Relaxed structures: Mg3CdZn2S6

One point defect at a time was put into Mg3CdZn2S6: Mg vacancy (site 2 of 3); Zn vacancy (site 1 of 2); Zn vacancy (site 2 of 2). The perfect cell has 48 atoms. Its lattice was held, and the atoms relaxed.

Mg3CdZn2S6 (R3m), relaxed in PBEsol:
{"group": "R3m", "cell": {"a": 3.943, "c": 58.169}, "sites": [["Cd", "3a", 0, 0, 0.9991], ["Mg", "3a", 0, 0, 0.3898], ["Mg", "3a", 0, 0, 0.555], ["Mg", "3a", 0, 0, 0.7799], ["S", "3a", 0, 0, 0.0422], ["S", "3a", 0, 0, 0.2074], ["S", "3a", 0, 0, 0.3156], ["S", "3a", 0, 0, 0.4319], ["S", "3a", 0, 0, 0.5972], ["S", "3a", 0, 0, 0.822], ["Zn", "3a", 0, 0, 0.1675], ["Zn", "3a", 0, 0, 0.2758]]}

A neutral Mg vacancy (site 2 of 3) in Mg3CdZn2S6 (R3m), 48-atom cell, spin-polarized, relaxed in r2SCAN:
47
Lattice="-3.9609 6.8604 0 -3.9609 -6.8604 0 -3.9609 -2.2868 19.479" pbc="T T T"
Cd -5.941 -3.433 0.042
Cd -7.923 0.002 0.042
Cd -3.962 -0.001 0.036
Cd -5.948 3.426 0.046
S -3.964 4.572 1.042
S -3.964 -2.282 1.059
S -5.939 1.138 1.059
S -1.986 1.14 1.058
Zn -3.962 -2.286 3.387
Zn -5.941 1.142 3.387
Zn -1.983 1.142 3.386
Zn -3.962 4.573 3.385
S -3.962 -4.574 4.082
S -5.945 -1.146 4.087
S -1.979 -1.145 4.086
S -3.962 2.289 4.086
Mg -3.961 -4.573 6.543
Mg -5.944 -1.145 6.551
Mg -1.977 -1.145 6.551
Mg -3.96 2.291 6.551
S -5.94 -5.716 7.354
S -7.921 -2.286 7.373
S -3.96 -2.287 7.354
S -5.942 1.144 7.354
Zn -5.936 -5.714 9.695
Zn -7.921 -2.286 9.721
Zn -3.96 -2.291 9.695
Zn -5.944 1.146 9.695
S -5.934 -3.433 10.415
S -7.921 0.007 10.415
S -3.96 0.001 10.395
S -5.946 3.428 10.414
Mg -3.959 0.001 12.848
Mg -5.888 -3.458 12.883
Mg -7.919 0.06 12.883
Mg -5.99 3.402 12.882
S -7.92 -4.565 13.653
S -9.894 -1.146 13.653
S -5.945 -1.146 13.654
S -7.919 2.288 13.793
Mg -7.923 -4.524 16.066
Mg -9.86 -1.17 16.066
Mg -5.981 -1.166 16.068
S -6.101 -5.809 17.031
S -7.92 -2.286 16.985
S -3.959 -2.117 17.027
S -5.794 1.06 17.027

A neutral Mg vacancy (site 2 of 3) in Mg3CdZn2S6 (R3m), 48-atom cell, spin-polarized, relaxed in PBEsol:
47
Lattice="-3.9425 6.8287 0 -3.9427 -6.8288 0 -3.9426 -2.2763 19.3897" pbc="T T T"
Cd -3.942 0 0.041
S -3.942 -2.288 1.029
S -5.924 1.144 1.029
S -1.961 1.144 1.028
S -3.941 4.553 1.036
Zn -3.942 -2.278 3.345
Zn -5.915 1.14 3.345
Zn -1.969 1.14 3.344
Zn -3.942 4.553 3.354
S -3.942 -4.552 4.044
S -5.912 -1.137 4.042
S -1.971 -1.137 4.043
S -3.942 2.276 4.043
Mg -3.942 -4.552 6.509
Mg -5.914 -1.138 6.512
Mg -1.97 -1.138 6.512
Mg -3.942 2.277 6.512
S -5.913 -5.69 7.331
S -7.885 -2.276 7.343
S -3.942 -2.277 7.331
S -5.914 1.139 7.331
Zn -5.913 -5.69 9.665
Zn -7.886 -2.277 9.682
Zn -3.943 -2.279 9.665
Zn -5.916 1.139 9.665
S -5.911 -3.417 10.367
S -7.886 0.004 10.367
S -3.943 0 10.353
S -5.919 3.412 10.367
Mg -5.889 -3.429 12.846
Mg -7.885 0.029 12.846
Mg -3.943 0 12.816
Mg -5.942 3.398 12.846
S -7.886 -4.55 13.638
S -9.855 -1.14 13.638
S -5.916 -1.139 13.64
S -7.888 2.275 13.69
Mg -7.888 -4.539 16.075
Mg -9.846 -1.148 16.075
Mg -5.919 -1.141 16.078
S -5.925 -5.697 16.921
S -7.882 -2.274 16.944
S -3.941 -2.276 16.919
S -5.912 1.14 16.919
Cd -9.846 1.144 19.371
Cd -5.922 1.143 19.369
Cd -7.885 4.543 19.369

A neutral Zn vacancy (site 1 of 2) in Mg3CdZn2S6 (R3m), 48-atom cell, spin-polarized, relaxed in r2SCAN:
47
Lattice="-3.9609 6.8604 0 -3.9609 -6.8604 0 -3.9609 -2.2868 19.479" pbc="T T T"
Cd -7.923 -0.001 0.024
Cd -5.952 -3.436 0.057
Cd -3.962 0.01 0.058
Cd -5.933 3.424 0.058
S -3.962 -2.288 1.031
S -5.952 1.137 1.05
S -1.973 1.138 1.05
S -3.962 4.583 1.05
Zn -3.964 -2.288 3.365
Zn -5.95 1.138 3.386
Zn -1.977 1.138 3.386
Zn -3.964 4.579 3.386
S -3.964 -4.568 4.079
S -5.937 -1.149 4.079
S -1.99 -1.149 4.08
S -3.964 2.285 4.064
Mg -3.965 2.285 6.521
Mg -3.966 -4.504 6.552
Mg -5.883 -1.183 6.552
Mg -2.047 -1.182 6.553
S -5.935 -5.725 7.299
S -7.926 -2.277 7.299
S -5.956 1.135 7.297
S -3.966 -2.29 7.476
Zn -5.917 -5.729 9.598
Zn -7.92 -2.26 9.598
Zn -5.974 1.125 9.595
S -6.143 -3.547 10.442
S -7.925 -0.002 10.376
S -3.964 0.252 10.448
S -5.724 3.302 10.448
Mg -7.919 0.002 12.838
Mg -5.96 -3.441 12.895
Mg -3.957 0.035 12.9
Mg -5.909 3.416 12.9
S -9.896 -1.14 13.691
S -5.94 -1.138 13.692
S -7.917 2.285 13.692
S -7.914 -4.569 13.811
Mg -7.917 -4.571 16.242
Mg -9.896 -1.14 16.153
Mg -5.942 -1.139 16.153
Mg -7.919 2.284 16.153
S -5.925 -5.723 17.003
S -7.919 -2.269 17.003
S -3.958 -2.285 16.968
S -5.951 1.138 17.002

A neutral Zn vacancy (site 1 of 2) in Mg3CdZn2S6 (R3m), 48-atom cell, spin-polarized, relaxed in PBEsol:
47
Lattice="-3.9425 6.8287 0 -3.9427 -6.8288 0 -3.9426 -2.2763 19.3897" pbc="T T T"
Cd -7.885 0 0.03
Cd -5.922 -3.419 0.061
Cd -3.942 0.012 0.062
Cd -5.903 3.409 0.062
S -3.941 -2.276 1.028
S -1.962 1.134 1.049
S -3.942 4.562 1.049
S -5.922 1.133 1.05
Zn -3.942 -2.276 3.353
Zn -5.92 1.134 3.379
Zn -1.965 1.135 3.378
Zn -3.943 4.559 3.378
S -3.943 2.276 4.033
S -3.943 -4.543 4.052
S -5.906 -1.143 4.052
S -1.979 -1.142 4.053
Mg -3.947 -4.478 6.535
Mg -5.851 -1.179 6.535
Mg -2.034 -1.174 6.537
Mg -3.946 2.274 6.499
S -5.906 -5.696 7.273
S -7.886 -2.267 7.273
S -5.929 1.129 7.266
S -3.941 -2.275 7.479
Zn -5.912 -5.684 9.577
Zn -7.879 -2.278 9.577
Zn -5.938 1.124 9.566
S -7.896 -0.006 10.306
S -6.058 -3.497 10.357
S -3.952 0.203 10.361
S -5.743 3.304 10.361
Mg -5.932 -3.425 12.797
Mg -7.886 0 12.762
Mg -3.944 0.03 12.803
Mg -5.888 3.398 12.803
S -9.857 -1.138 13.629
S -5.916 -1.135 13.633
S -7.884 2.273 13.633
S -7.879 -4.549 13.734
Mg -9.854 -1.137 16.076
Mg -5.917 -1.135 16.078
Mg -7.884 2.272 16.078
Mg -7.883 -4.551 16.158
S -5.9 -5.699 16.949
S -7.885 -2.26 16.949
S -3.943 -2.276 16.918
S -5.924 1.132 16.949

A neutral Zn vacancy (site 2 of 2) in Mg3CdZn2S6 (R3m), 48-atom cell, spin-polarized, relaxed in r2SCAN:
47
Lattice="-3.9609 6.8604 0 -3.9609 -6.8604 0 -3.9609 -2.2868 19.479" pbc="T T T"
Cd -5.823 -3.362 0.059
Cd -2.103 -3.359 0.06
Cd -3.96 -0.142 0.06
Cd -7.921 0 0.053
S -5.911 1.161 0.961
S -2.009 1.159 0.964
S -3.962 4.541 0.964
S -3.964 -2.288 1.313
Zn -5.905 1.164 3.253
Zn -2.01 1.156 3.257
Zn -3.965 4.542 3.257
S -3.958 2.289 4.048
S -3.958 -4.826 4.09
S -6.158 -1.015 4.09
S -1.777 -1.026 4.087
Mg -3.96 -4.601 6.546
Mg -5.964 -1.129 6.546
Mg -1.958 -1.131 6.542
Mg -3.96 2.288 6.524
S -3.961 -2.287 7.31
S -5.951 -5.712 7.377
S -7.922 -2.298 7.377
S -5.929 1.15 7.378
Zn -5.944 -5.715 9.711
Zn -7.921 -2.29 9.711
Zn -3.96 -2.287 9.665
Zn -5.936 1.146 9.713
S -5.932 -3.425 10.419
S -7.921 0.001 10.427
S -3.96 -0.01 10.419
S -5.949 3.436 10.419
Mg -5.932 -3.425 12.878
Mg -7.921 0 12.885
Mg -3.96 -0.01 12.878
Mg -5.95 3.436 12.878
S -7.922 -4.574 13.686
S -9.9 -1.142 13.729
S -5.942 -1.142 13.729
S -7.921 2.286 13.729
Mg -7.923 -4.574 16.134
Mg -9.9 -1.142 16.19
Mg -5.944 -1.143 16.19
Mg -7.922 2.284 16.19
S -5.957 -5.708 16.998
S -7.922 -2.305 16.998
S -3.961 -2.287 16.992
S -5.927 1.151 16.998

A neutral Zn vacancy (site 2 of 2) in Mg3CdZn2S6 (R3m), 48-atom cell, spin-polarized, relaxed in PBEsol (doubtful):
47
Lattice="-3.9425 6.8287 0 -3.9427 -6.8288 0 -3.9426 -2.2763 19.3897" pbc="T T T"
Cd -5.798 -3.347 0.092
Cd -2.091 -3.346 0.094
Cd -3.943 -0.138 0.094
Cd -7.886 0 0.072
S -5.89 1.152 0.996
S -1.996 1.151 0.997
S -3.944 4.524 0.997
S -3.946 -2.278 1.359
Zn -5.938 1.124 3.32
Zn -1.943 1.121 3.321
Zn -3.943 4.585 3.321
S -3.941 -4.647 4
S -5.995 -1.09 4
S -1.892 -1.093 4
S -3.941 2.277 3.991
Mg -1.962 -1.133 6.45
Mg -3.942 -4.562 6.45
Mg -5.921 -1.133 6.45
Mg -3.942 2.277 6.465
S -5.917 -5.688 7.314
S -7.884 -2.28 7.314
S -3.942 -2.276 7.29
S -5.91 1.14 7.314
Zn -5.916 -5.689 9.633
Zn -7.885 -2.279 9.633
Zn -3.942 -2.276 9.61
Zn -5.911 1.14 9.633
S -5.909 -3.412 10.349
S -3.942 -0.005 10.349
S -5.918 3.417 10.349
S -7.885 0 10.351
Mg -5.907 -3.41 12.802
Mg -7.885 0 12.803
Mg -3.942 -0.008 12.802
Mg -5.92 3.419 12.802
S -7.885 -4.552 13.643
S -9.854 -1.137 13.677
S -5.916 -1.137 13.677
S -7.885 2.274 13.677
Mg -7.886 -4.553 16.082
Mg -9.854 -1.137 16.129
Mg -5.918 -1.137 16.128
Mg -7.886 2.272 16.128
S -5.928 -5.683 16.97
S -7.886 -2.293 16.97
S -3.943 -2.277 16.951
S -5.902 1.145 16.969
